Ba2SnPbTi4O12 (Amm2)

Ba2SnPbTi4O12 was modelled from BaPbTi2O6 (I4mm; itself made from PbTiO3 by substitution) by replacing 50% of the Pb by Sn in an ordered pattern.

PBE: plane-wave DFT (VASP), gave the structure
SevenNet-l3i5: machine-learned potential, relaxed for itself
rSCAN: meta-GGA DFT (VASP), at the PBE geometry

Computing times, on virtual CPUs of a shared server
Method | k-points | One run
PBE (VASP) | 3×3×3 | 6.8 min on 1 CPU
rSCAN (VASP) | 3×3×3 | 6.3 min on 2 CPUs
SevenNet-l3i5 | n/a | 1.6 s on 1 CPU
One run is the wall time to compute the 20-atom cell from scratch, at fixed geometry with those k-points, plus any analysis of its bands, orbitals and charges, which differs between methods.

Spin-orbit coupling is left out of the properties listed below, though the crystal holds Pb.

Orthorhombic, Amm2 (No. 38), with a = 7.725 Å, b = 7.708 Å, c = 9.695 Å
O 4d (0, 0.240, 0.247), 4e (1/2, 0.251, 0.248), 4c (0.253, 0, 0.754), 4c (0.245, 0, 0.240), 8f (0.259, 0.237, 0.479)
Ti 8f (0.253, 0.250, 0.299)
Ba 2a (0, 0, 0.552), 2b (1/2, 0, 0.046)
Sn 2a (0, 0, 0.109)
Pb 2b (1/2, 0, 0.583)

Ba has 8 O at 2.73 to 2.83 Å; Ti has 5 O at 1.75 to 2.02 Å; Sn has 4 O at 2.28 to 2.29 Å.

Band gap (eV): PBE gives 1.68, rSCAN gives 1.93
Formation energy (eV/atom): PBE gives −2.735, SevenNet-l3i5 gives −2.711
Volume per atom (Å³): PBE gives 14.43, SevenNet-l3i5 gives 14.79
Bulk modulus (GPa): SevenNet-l3i5 gives 64
Harmonic-mean hole mass (m_e): PBE gives 1.48, rSCAN gives 1.44

In PBE the gap is nearly direct in this ordered cell; the valence edge is mainly O p and Sn s; the conduction edge is mainly Ti d.

At 0 K, SevenNet-l3i5 finds no imaginary vibration in a supercell of 80 atoms.